Relaxed structures: ZrTe

In ZrTe, every Zr atom was replaced by Y or Pb. Each began in the structure of ZrTe, and the atoms and the lattice relaxed within its symmetry.

ZrTe (P-6m2), relaxed in PBEsol (VASP):
{"group": "P-6m2", "cell": {"a": 3.738, "c": 3.856}, "sites": [["Te", "1b", 0, 0, 0.5], ["Zr", "1e", "2/3", "1/3", 0]]}

YTe (P-6m2), relaxed in PBEsol (VASP):
{"group": "P-6m2", "cell": {"a": 4.043, "c": 4.003}, "sites": [["Te", "1b", 0, 0, 0.5], ["Y", "1e", "2/3", "1/3", 0]]}

PbTe (P-6m2), unstable to distortion according to a learned potential, relaxed in PBEsol (VASP):
{"group": "P-6m2", "cell": {"a": 4.334, "c": 4.146}, "sites": [["Pb", "1e", "2/3", "1/3", 0], ["Te", "1b", 0, 0, 0.5]]}

PbTe (P-6m2), unstable to distortion according to a learned potential, relaxed in PBE (GPAW):
{"group": "P-6m2", "cell": {"a": 4.447, "c": 4.183}, "sites": [["Pb", "1e", "2/3", "1/3", 0], ["Te", "1b", 0, 0, 0.5]]}

YTe (P-6m2), held on the lattice of ZrTe, relaxed in PBEsol (VASP):
{"group": "P-6m2", "cell": {"a": 3.738, "c": 3.856}, "sites": [["Te", "1b", 0, 0, 0.5], ["Y", "1e", "2/3", "1/3", 0]]}

YTe (P-6m2), held on the lattice of ZrTe, relaxed in PBE (GPAW):
{"group": "P-6m2", "cell": {"a": 3.787, "c": 3.88}, "sites": [["Te", "1b", 0, 0, 0.5], ["Y", "1e", "2/3", "1/3", 0]]}
